Relaxed structures: Sr3Au2Ga4

Films of Sr3Au2Ga4 with (010) faces were cut to different thicknesses. Each has the bulk's composition, and bare surfaces. Indices refer to the conventional cell of the ordered crystal (C2/m). The in-plane lattice was held at the bulk's, and all atoms relaxed.

Sr3Au2Ga4 (C2/m), relaxed in PBEsol:
{"group": "C2/m", "cell": {"a": 11.325, "b": 4.498, "c": 8.884, "beta": 108.0}, "sites": [["Au", "4i", 0.1012, 0.5, 0.2702], ["Ga", "4i", 0.0305, 0, 0.3696], ["Ga", "4i", 0.235, 0.5, 0.07], ["Sr", "2a", 0, 0, 0], ["Sr", "4i", 0.1779, 0.5, 0.6544]]}

The (010) surface of Sr3Au2Ga4 (C2/m), 4.5 Å film, relaxed in r2SCAN:
18
Lattice="8.9739 0.2268 0 -3.2584 11.213 0 0 0 15.249" pbc="T T F"
Sr 4.978 2.31 6.198
Sr 0.738 9.13 6.198
Ga 1.576 5.564 6.544
Ga 4.139 5.876 6.544
Sr -1.629 5.607 6.586
Au 2.128 1.324 6.841
Ga 0.158 2.994 6.786
Ga 5.558 8.445 6.786
Au 3.587 10.116 6.841
Au 5.216 4.509 8.408
Au 0.499 6.931 8.408
Ga 7.187 2.839 8.463
Ga -1.472 8.601 8.463
Sr 0 0 8.663
Ga 5.768 0.27 8.705
Ga -0.053 11.17 8.705
Sr 2.367 3.523 9.051
Sr 3.349 7.916 9.051

The (010) surface of Sr3Au2Ga4 (C2/m), 4.5 Å film, relaxed in PBEsol:
18
Lattice="8.8836 -0.0002 0 -3.498 10.7715 0 0 0 15.249" pbc="T T F"
Sr 4.831 2.098 6.246
Sr 0.554 8.674 6.246
Sr -1.749 5.386 6.377
Ga 1.425 5.221 6.487
Ga 3.96 5.55 6.487
Au 2.017 1.092 6.847
Ga 0.067 2.802 6.759
Ga 5.318 7.969 6.759
Au 3.368 9.679 6.847
Au 5.117 4.293 8.402
Au 0.268 6.478 8.402
Ga 7.067 2.583 8.489
Ga -1.682 8.188 8.489
Ga 5.709 0.165 8.762
Ga -0.324 10.607 8.762
Sr 0 0 8.872
Sr 2.303 3.288 9.003
Sr 3.082 7.483 9.003

The (010) surface of Sr3Au2Ga4 (C2/m), 6.7 Å film, relaxed in r2SCAN:
27
Lattice="8.9739 0.2268 0 -3.2584 11.213 0 0 0 17.498" pbc="T T F"
Sr -1.629 5.607 5.79
Ga 0.155 3.144 6.439
Ga 5.56 8.296 6.439
Ga 4.251 5.634 6.57
Ga 1.465 5.806 6.57
Sr 5.798 2.287 6.707
Sr -0.083 9.153 6.707
Au 2.001 1.399 6.774
Au 3.715 10.041 6.774
Sr 0 0 8.749
Ga 3.309 0.411 8.749
Sr 2.553 3.709 8.749
Ga -0.903 3.904 8.749
Au 5.568 4.989 8.749
Au 0.147 6.451 8.749
Ga 6.618 7.536 8.749
Sr 3.162 7.731 8.749
Ga 2.407 11.029 8.749
Au 2.001 1.399 10.723
Au 3.715 10.041 10.723
Sr 5.798 2.287 10.791
Sr -0.083 9.153 10.791
Ga 4.251 5.634 10.928
Ga 1.465 5.806 10.928
Ga 0.155 3.144 11.059
Ga 5.56 8.296 11.059
Sr -1.629 5.607 11.708

The (010) surface of Sr3Au2Ga4 (C2/m), 6.7 Å film, relaxed in PBEsol:
27
Lattice="8.8836 -0.0002 0 -3.498 10.7715 0 0 0 17.498" pbc="T T F"
Sr -1.749 5.386 5.84
Ga 0.058 2.917 6.422
Ga 5.327 7.854 6.422
Ga 4.069 5.287 6.55
Ga 1.317 5.484 6.55
Au 2 1.266 6.718
Sr 5.571 1.981 6.677
Sr -0.186 8.791 6.677
Au 3.385 9.506 6.718
Sr 0 0 8.749
Ga 3.302 0.406 8.749
Sr 2.397 3.491 8.749
Ga -1.036 3.631 8.749
Au 5.406 4.632 8.749
Au -0.021 6.139 8.749
Ga 6.422 7.14 8.749
Sr 2.989 7.281 8.749
Ga 2.083 10.365 8.749
Au 2 1.266 10.78
Sr 5.571 1.981 10.82
Sr -0.186 8.791 10.82
Au 3.385 9.506 10.78
Ga 4.069 5.287 10.948
Ga 1.317 5.484 10.948
Ga 0.058 2.917 11.076
Ga 5.327 7.854 11.076
Sr -1.749 5.386 11.658

The (010) surface of Sr3Au2Ga4 (C2/m), 9.0 Å film, relaxed in r2SCAN:
36
Lattice="8.9739 0.2268 0 -3.2584 11.213 0 0 0 19.7469" pbc="T T F"
Sr -1.629 5.607 6.331
Ga 0.225 3.19 6.443
Ga 5.49 8.25 6.443
Sr 5.391 2.318 6.635
Ga 1.587 5.699 6.618
Ga 4.128 5.74 6.618
Sr 0.324 9.122 6.635
Au 2.155 1.558 6.688
Au 3.561 9.882 6.688
Sr 0 0 8.415
Ga 3.265 0.437 8.678
Ga 7.753 3.583 8.731
Ga -2.037 7.857 8.731
Ga 2.45 11.002 8.678
Au 5.36 4.864 8.794
Au 0.355 6.576 8.794
Sr 2.12 3.632 9.046
Sr 3.596 7.808 9.046
Sr 5.225 2.202 10.701
Sr 0.49 9.238 10.701
Au 1.984 0.97 10.953
Ga -0.408 2.25 11.016
Ga 6.124 9.19 11.016
Au 3.731 10.47 10.953
Ga 4.079 5.396 11.069
Ga 1.636 6.044 11.069
Sr -1.629 5.607 11.332
Ga 3.216 0.093 13.129
Sr 1.953 3.515 13.112
Au 5.19 4.275 13.059
Au 0.525 7.164 13.059
Sr 3.762 7.925 13.112
Ga 2.499 11.347 13.129
Ga 7.119 2.644 13.304
Ga -1.404 8.796 13.304
Sr 0 0 13.416

The (010) surface of Sr3Au2Ga4 (C2/m), 9.0 Å film, relaxed in PBEsol:
36
Lattice="8.8836 -0.0002 0 -3.498 10.7715 0 0 0 19.7469" pbc="T T F"
Sr -1.749 5.386 6.173
Ga 0.128 3.009 6.454
Ga 5.258 7.762 6.454
Sr 5.335 2.047 6.631
Sr 0.05 8.724 6.631
Au 2.144 1.442 6.653
Ga 3.968 5.335 6.663
Ga 1.418 5.436 6.663
Au 3.242 9.329 6.653
Sr 0 0 8.275
Ga 3.207 0.305 8.693
Ga 2.179 10.467 8.693
Ga 7.648 3.399 8.758
Au 5.298 4.676 8.83
Au 0.088 6.095 8.83
Ga -2.262 7.372 8.758
Sr 2.055 3.365 9.035
Sr 3.331 7.407 9.035
Sr 5.08 2.021 10.712
Sr 0.306 8.751 10.712
Au 1.837 0.709 10.917
Au 3.549 10.062 10.917
Ga -0.513 1.986 10.989
Ga 5.899 8.785 10.989
Ga 3.928 5.081 11.053
Ga 1.458 5.69 11.053
Sr -1.749 5.386 11.472
Ga 3.167 0.051 13.084
Sr 1.799 3.339 13.116
Au 4.991 3.943 13.094
Au 0.395 6.828 13.094
Sr 3.586 7.433 13.116
Ga 2.219 10.721 13.084
Ga 7.007 2.377 13.293
Ga -1.621 8.395 13.293
Sr 0 0 13.574
